Relaxed structures: Ge5SiC2

In Ge5SiC2, one Si atom in 4 was replaced by B, Al or Bi. All runs used one cell of 32 atoms, in which the atoms and the lattice relaxed.

Ge5SiC2 (R3m), relaxed in PBEsol (GPAW):
{"group": "R3m", "cell": {"a": 3.585, "c": 36.083}, "sites": [["C", "3a", 0, 0, 0.682], ["C", "3a", 0, 0, 0.944], ["Ge", "3a", 0, 0, 0.1933], ["Ge", "3a", 0, 0, 0.2612], ["Ge", "3a", 0, 0, 0.4339], ["Ge", "3a", 0, 0, 0.7371], ["Ge", "3a", 0, 0, 0.9991], ["Si", "3a", 0, 0, 0.4994]]}

B substituting for Si in Ge5SiC2 (R3m), 1 in 4, relaxed in PBEsol (GPAW):
{"group": "R3m", "cell": {"a": 7.091, "c": 35.738}, "sites": [["B", "3a", 0, 0, 0.0007], ["C", "3a", 0, 0, 0.1819], ["C", "3a", 0, 0, 0.443], ["C", "9b", 0.1667, 0.3334, 0.7768], ["C", "9b", 0.1683, 0.3365, 0.5159], ["Ge", "3a", 0, 0, 0.2374], ["Ge", "3a", 0, 0, 0.4992], ["Ge", "3a", 0, 0, 0.6924], ["Ge", "3a", 0, 0, 0.7603], ["Ge", "3a", 0, 0, 0.9421], ["Ge", "9b", 0.0002, 0.5001, 0.4988], ["Ge", "9b", 0.0018, 0.5009, 0.7592], ["Ge", "9b", 0.0312, 0.5156, 0.6906], ["Ge", "9b", 0.1682, 0.3365, 0.2679], ["Ge", "9b", 0.1728, 0.3457, 0.5716], ["Si", "9b", 0.0071, 0.5036, 0.0002]]}

Al substituting for Si in Ge5SiC2 (R3m), 1 in 4, relaxed in PBEsol (GPAW):
{"group": "R3m", "cell": {"a": 7.126, "c": 36.527}, "sites": [["Al", "3a", 0, 0, 0.0048], ["C", "3a", 0, 0, 0.5556], ["C", "3a", 0, 0, 0.8177], ["C", "9b", 0.1668, 0.3336, 0.8888], ["C", "9b", 0.1685, 0.337, 0.1517], ["Ge", "3a", 0, 0, 0.0698], ["Ge", "3a", 0, 0, 0.239], ["Ge", "3a", 0, 0, 0.3069], ["Ge", "3a", 0, 0, 0.5015], ["Ge", "3a", 0, 0, 0.763], ["Ge", "9b", 0.0014, 0.5007, 0.2384], ["Ge", "9b", 0.1667, 0.3333, 0.8343], ["Ge", "9b", 0.1668, 0.3336, 0.3986], ["Ge", "9b", 0.169, 0.338, 0.0973], ["Ge", "9b", 0.1701, 0.3402, 0.6383], ["Si", "9b", 0.1694, 0.3388, 0.3332]]}
